Relaxed structures from a DFT study of Ni on C's site in SiC (F-43m)

They can include metastable forms and reference structures, such as a clean host or a free molecule. Learned potentials proposed many of the starting structures, and made any amorphous part.

A periodic cell (C35NiSi36, charge -4), relaxed in DD-RSH-CAM:
72
Lattice="0 -4.3567 8.7134 8.7134 0 4.3567 -4.3567 8.7134 0" pbc="T T T"
Ni 1.351 1.049 1.036
C -1.134 3.304 1.068
Si -0.054 2.158 2.118
Si -2.19 4.365 2.178
Si 0.021 6.502 2.189
Si 2.286 -0.204 2.379
C 1.095 3.252 3.232
C -1.102 1.089 3.294
C 3.32 1.074 3.341
C -1.086 5.422 3.274
C 3.266 5.445 3.263
C 1.1 7.612 3.272
C 1.069 -1.204 3.386
Si 2.184 2.182 4.33
Si 6.519 2.19 4.349
Si 0 4.334 4.347
Si -0.008 -0.002 4.359
Si 4.383 -0.009 4.387
Si 8.589 0.011 4.383
Si -2.165 2.181 4.364
Si 4.348 4.361 4.354
Si -2.166 6.478 4.408
Si 2.177 6.514 4.356
C 3.273 -1.094 5.449
C 1.081 1.127 5.411
C -1.094 3.277 5.45
C 3.265 3.271 5.441
C 1.093 5.435 5.427
C 5.468 1.09 5.465
C -3.282 5.414 5.487
C 5.424 5.456 5.455
C 3.218 7.578 5.465
Si -0.018 -2.169 6.54
Si 2.188 0.054 6.484
Si -0.014 2.19 6.535
Si 4.36 2.189 6.531
Si 2.176 4.358 6.538
Si 0.012 6.529 6.522
Si 6.548 0.003 6.553
Si -2.181 4.357 6.565
Si 4.339 6.536 6.557
C 1.055 -0.967 7.506
C 5.444 -1.086 7.624
C -1.111 1.111 7.623
C 3.269 1.109 7.61
C 1.08 3.272 7.627
C 5.446 3.27 7.631
C 3.251 5.436 7.636
C -1.068 5.454 7.573
C -3.287 3.294 7.663
Si 2.276 -1.938 8.53
Si 6.519 -2.176 8.713
Si -0.015 0.015 8.697
Si 4.383 0.048 8.7
Si -2.19 2.198 8.733
Si 2.177 2.183 8.706
Si -0.049 4.36 8.717
Si 4.348 4.354 8.721
C 5.408 -3.271 9.789
C 7.602 -1.087 9.805
C 3.334 -1.002 9.792
C 1.108 1.066 9.796
C 5.451 1.124 9.815
C -1.033 3.188 9.816
C 3.258 3.265 9.806
Si 4.313 -2.186 10.877
Si 2.196 -0.01 10.878
Si 6.524 0.012 10.896
Si 4.353 2.194 10.909
Si 2.151 4.36 10.875
C 7.561 -3.258 11.941
C 5.427 -1.087 11.971

A periodic cell (C35NiSi36, charge -3, net moment 1 μB), relaxed in DD-RSH-CAM:
72
Lattice="0 -4.3567 8.7134 8.7134 0 4.3567 -4.3567 8.7134 0" pbc="T T T"
Si 0.042 0.104 0.077
C -1.184 3.352 1.075
Ni 1.314 1.28 1.28
Si -0.207 2.249 2.228
Si -2.212 4.4 2.187
Si 0.044 6.494 2.19
Si 2.288 -0.199 2.314
C -1.166 1.091 3.346
C 3.326 1.073 3.32
C 1.099 3.27 3.255
C -1.08 5.434 3.283
C 3.272 5.446 3.267
C 1.118 7.618 3.276
C 1.084 -1.194 3.363
Si 0 0.006 4.347
Si 2.184 2.173 4.325
Si 4.391 -0.004 4.378
Si 6.529 2.194 4.354
Si 0.01 4.35 4.358
Si 4.353 4.363 4.357
Si -2.165 6.493 4.408
Si 2.218 6.545 4.366
C 3.286 -1.088 5.445
C 1.091 1.121 5.411
C 3.269 3.266 5.44
C 1.128 5.456 5.422
C 5.471 1.095 5.466
C -1.086 3.272 5.451
C -3.266 5.418 5.486
C 5.413 5.471 5.455
C 3.277 7.648 5.46
Si -0.009 -2.166 6.531
Si 2.191 0.046 6.485
Si -0.002 2.182 6.531
Si 4.364 2.188 6.531
Si 2.184 4.358 6.531
Si 0.036 6.534 6.51
Si 6.55 0.011 6.553
Si -2.168 4.35 6.56
Si 4.342 6.55 6.552
C 1.077 -0.997 7.51
C -1.018 5.44 7.54
C 5.449 -1.086 7.623
C -1.094 1.094 7.619
C 3.277 1.1 7.614
C 1.092 3.265 7.627
C 5.436 3.282 7.636
C 3.256 5.443 7.633
C -3.267 3.287 7.661
Si 2.262 -2.061 8.496
Si 6.527 -2.176 8.716
Si 0 -0.002 8.708
Si 4.365 0.014 8.711
Si -2.175 2.183 8.73
Si 2.188 2.175 8.716
Si -0.023 4.352 8.722
Si 4.349 4.365 8.729
Si 6.514 2.19 8.752
C 5.437 -3.277 9.799
C 3.303 -1.073 9.79
C 7.612 -1.084 9.796
C 1.122 1.058 9.798
C 5.425 1.113 9.833
C -1.013 3.166 9.813
C 3.266 3.27 9.813
Si 4.337 -2.198 10.877
Si 2.196 -0.022 10.872
Si 6.527 0.007 10.891
Si 4.357 2.196 10.922
Si 2.186 4.37 10.897
C 7.618 -3.25 11.977
C 5.43 -1.09 11.97

A periodic cell (C35NiSi36, charge -1, net moment 1 μB), relaxed in DD-RSH-CAM:
72
Lattice="0 -4.3567 8.7134 8.7134 0 4.3567 -4.3567 8.7134 0" pbc="T T T"
Si 0.006 0.056 0.024
C -1.173 3.336 1.084
Ni 1.207 1.343 1.227
Si -2.216 4.395 2.188
Si 0.032 6.501 2.182
Si 2.279 -0.128 2.253
Si -0.263 2.265 2.332
C 1.089 -1.14 3.311
C 3.309 1.081 3.297
C 1.091 3.274 3.272
C -1.088 5.443 3.277
C 3.265 5.441 3.264
C 1.105 7.619 3.267
C -1.203 1.071 3.376
Si 2.18 2.173 4.335
Si -0.007 0 4.355
Si 4.384 -0.004 4.369
Si 6.528 2.19 4.355
Si 0.002 4.356 4.359
Si 4.352 4.359 4.353
Si -2.173 6.515 4.385
Si 2.205 6.541 4.353
C 3.285 -1.09 5.44
C 1.091 1.105 5.419
C -1.09 3.263 5.447
C 3.27 3.263 5.438
C 1.131 5.451 5.415
C 5.415 5.468 5.448
C 5.463 1.093 5.46
C -3.266 5.428 5.468
C 3.268 7.642 5.453
Si -0.003 -2.174 6.534
Si 2.191 0.027 6.5
Si 0.001 2.176 6.531
Si 4.361 2.185 6.533
Si -2.168 4.343 6.544
Si 2.187 4.354 6.528
Si 0.051 6.534 6.493
Si 4.344 6.551 6.542
Si 6.537 0.001 6.552
C -0.982 5.415 7.513
C 5.444 -1.093 7.621
C 1.094 -1.045 7.553
C -1.087 1.083 7.62
C 3.278 1.091 7.615
C -3.268 3.276 7.645
C 1.103 3.254 7.618
C 5.43 3.279 7.635
C 3.259 5.448 7.627
Si 2.349 -2.113 8.482
Si 6.531 -2.175 8.711
Si 0.006 -0.011 8.712
Si 4.365 0.007 8.71
Si -2.177 2.174 8.717
Si 2.19 2.17 8.71
Si 0.005 4.34 8.703
Si 4.346 4.363 8.722
Si 6.489 2.187 8.763
C 5.44 -3.277 9.793
C 3.3 -1.086 9.795
C 7.617 -1.092 9.802
C 1.113 1.063 9.796
C 5.413 1.102 9.842
C -1.032 3.196 9.799
C 3.264 3.269 9.811
Si 4.354 -2.192 10.882
Si 2.186 -0.023 10.876
Si 6.528 0 10.894
Si 4.348 2.187 10.916
Si 2.177 4.363 10.891
C 7.611 -3.253 11.971
C 5.435 -1.092 11.975

A periodic cell (C35NiSi36, net moment 2 μB), relaxed in DD-RSH-CAM:
72
Lattice="0 -4.3567 8.7134 8.7134 0 4.3567 -4.3567 8.7134 0" pbc="T T T"
Ni 0.988 1.138 1.015
C -1.102 3.282 1.098
Si -2.193 4.372 2.189
Si 2.182 4.351 2.179
Si 0.001 6.524 2.177
Si 2.27 -0.007 2.258
Si -0.122 2.279 2.373
C 1.089 -1.083 3.276
C -1.143 1.079 3.342
C 3.318 1.108 3.312
C 1.102 3.315 3.325
C -1.094 5.449 3.274
C 3.265 5.436 3.265
C 1.084 7.617 3.261
Si 2.161 6.506 4.344
Si -0.001 0.003 4.372
Si 4.386 0.003 4.376
Si 2.192 2.19 4.372
Si 6.541 2.175 4.363
Si -0.009 4.378 4.386
Si 4.36 4.359 4.358
Si -2.177 6.535 4.367
C 3.278 -1.086 5.443
C 1.094 1.098 5.444
C 1.1 5.445 5.443
C 5.439 5.456 5.448
C 3.224 7.58 5.445
C 5.467 1.091 5.463
C -1.093 3.267 5.453
C 3.28 3.273 5.457
C -3.269 5.442 5.452
Si -0.002 -2.185 6.535
Si 2.189 0.01 6.524
Si 6.547 0.003 6.543
Si 0.001 2.18 6.539
Si 4.367 2.183 6.541
Si -2.181 4.354 6.535
Si 2.187 4.362 6.538
Si 0.034 6.541 6.511
Si 4.355 6.544 6.533
C 1.093 -1.085 7.615
C 5.452 -1.087 7.619
C -1.081 1.087 7.632
C 3.276 1.087 7.62
C -3.269 3.214 7.575
C 1.097 3.263 7.62
C 5.443 3.272 7.636
C -1.029 5.432 7.559
C 3.27 5.454 7.628
Si 2.356 -2.103 8.601
Si 6.537 -2.171 8.712
Si 0.009 -0.005 8.723
Si 4.383 0.015 8.705
Si -2.183 2.178 8.713
Si 2.181 2.171 8.705
Si 0.001 4.354 8.696
Si 4.35 4.36 8.716
Si 6.509 2.185 8.751
C 5.425 -3.265 9.778
C 3.317 -1.053 9.811
C 7.627 -1.09 9.81
C 1.096 1.081 9.804
C 5.441 1.083 9.813
C -1.08 3.263 9.796
C 3.259 3.26 9.794
Si 4.374 -2.17 10.896
Si 6.541 0.002 10.9
Si 4.342 2.147 10.869
Si 2.14 4.349 10.852
C 7.558 -3.265 11.915
C 5.457 -1.085 11.991
Si 4.191 4.21 12.896

A periodic cell (C35NiSi36, charge +2), relaxed in HSE06:
72
Lattice="0 -4.3567 8.7134 8.7134 0 4.3567 -4.3567 8.7134 0" pbc="T T T"
C -1.099 3.274 1.083
Si -2.187 4.36 2.2
Si 2.179 4.353 2.184
Si 0.008 6.528 2.189
Si 2.266 -0.087 2.267
Si -0.085 2.259 2.351
C 1.071 -1.081 3.256
C -1.107 1.076 3.303
C 3.254 1.106 3.26
C 1.104 3.277 3.305
C -1.085 5.447 3.27
C 3.264 5.434 3.268
C 1.087 7.619 3.271
Si 4.273 8.541 4.276
Si -0.003 0.004 4.379
Si 4.361 -0.013 4.364
Si 2.182 2.184 4.389
Si 6.48 2.176 4.359
Si -0.006 4.365 4.383
Si 4.351 4.35 4.362
Si -2.166 6.527 4.363
Si 2.166 6.503 4.351
C 3.268 -1.094 5.444
C 5.439 1.08 5.448
C -3.257 5.443 5.441
C 1.099 5.438 5.449
C 1.093 1.086 5.455
C -1.089 3.267 5.457
C 3.279 3.261 5.456
C 5.448 5.433 5.45
C 3.251 7.586 5.461
Si 0.002 -2.18 6.48
Si 2.199 0.012 6.531
Si 6.535 -0.003 6.537
Si 0.007 2.184 6.541
Si 4.357 2.174 6.546
Si 2.187 4.347 6.54
Si -2.175 4.355 6.539
Si 0.03 6.541 6.522
Si 4.351 6.505 6.537
C 1.085 -1.081 7.615
C 5.455 -1.091 7.624
C -1.089 1.092 7.62
C 3.27 1.085 7.634
C -3.255 3.233 7.61
C 1.099 3.26 7.63
C 5.449 3.26 7.63
C -1.049 5.431 7.61
C 3.273 5.433 7.631
Si 2.351 -2.097 8.63
Si 6.542 -2.184 8.708
Si 4.382 0.012 8.707
Si 0.003 0.055 8.716
Si -2.184 2.154 8.713
Si 2.185 2.178 8.717
Si 6.52 2.188 8.743
Si 4.359 4.349 8.716
Si 0.03 4.352 8.711
Ni 0.294 -2.471 9.006
C 5.457 -3.273 9.807
C 3.301 -1.075 9.817
C 7.619 -1.09 9.802
C 1.093 1.092 9.812
C 5.45 1.084 9.816
C -1.101 3.276 9.785
C 3.275 3.26 9.807
Si 4.378 -2.178 10.889
Si 6.536 -0.004 10.897
Si 4.349 2.149 10.879
Si 2.174 4.336 10.882
C 7.613 -3.264 11.971
C 5.442 -1.087 11.982

A periodic cell (C35NiSi36, charge +2), relaxed in DD-RSH-CAM:
72
Lattice="0 -4.3567 8.7134 8.7134 0 4.3567 -4.3567 8.7134 0" pbc="T T T"
C -1.099 3.274 1.084
Si -2.188 4.361 2.2
Si 2.179 4.353 2.183
Si 0.008 6.527 2.189
Si 2.265 -0.086 2.266
Si -0.083 2.257 2.349
C 1.071 -1.082 3.258
C -1.108 1.076 3.302
C 3.256 1.106 3.26
C 1.105 3.277 3.304
C -1.085 5.447 3.27
C 3.264 5.434 3.268
C 1.087 7.619 3.271
Si 4.274 8.544 4.278
Si -0.002 0.004 4.379
Si 4.361 -0.013 4.364
Si 2.182 2.184 4.388
Si 6.482 2.177 4.359
Si -0.006 4.364 4.382
Si 4.351 4.35 4.362
Si -2.166 6.526 4.363
Si 2.166 6.504 4.351
C 3.269 -1.095 5.445
C 5.44 1.08 5.448
C -3.258 5.442 5.441
C 1.099 5.438 5.448
C 1.092 1.086 5.455
C -1.089 3.267 5.457
C 3.279 3.261 5.456
C 5.447 5.433 5.45
C 3.252 7.587 5.461
Si 0.001 -2.179 6.482
Si 2.199 0.012 6.53
Si 6.535 -0.002 6.538
Si 0.007 2.184 6.541
Si 4.357 2.174 6.545
Si 2.187 4.347 6.54
Si -2.175 4.355 6.538
Si 0.03 6.541 6.522
Si 4.351 6.506 6.538
C 1.085 -1.08 7.614
C 5.454 -1.091 7.624
C -1.089 1.092 7.62
C 3.271 1.085 7.634
C -3.255 3.234 7.61
C 1.099 3.26 7.629
C 5.448 3.26 7.63
C -1.05 5.43 7.61
C 3.272 5.433 7.631
Si 2.35 -2.1 8.631
Si 6.542 -2.184 8.708
Si 4.381 0.012 8.707
Si 0.002 0.054 8.716
Si -2.184 2.155 8.714
Si 2.185 2.178 8.717
Si 6.52 2.187 8.742
Si 4.359 4.349 8.716
Si 0.03 4.352 8.711
Ni 0.296 -2.471 9.008
C 5.456 -3.274 9.807
C 3.301 -1.076 9.818
C 7.619 -1.09 9.801
C 1.093 1.092 9.811
C 5.45 1.084 9.816
C -1.1 3.275 9.785
C 3.275 3.26 9.807
Si 4.378 -2.178 10.889
Si 6.537 -0.004 10.898
Si 4.349 2.149 10.879
Si 2.174 4.335 10.882
C 7.613 -3.265 11.971
C 5.442 -1.087 11.982
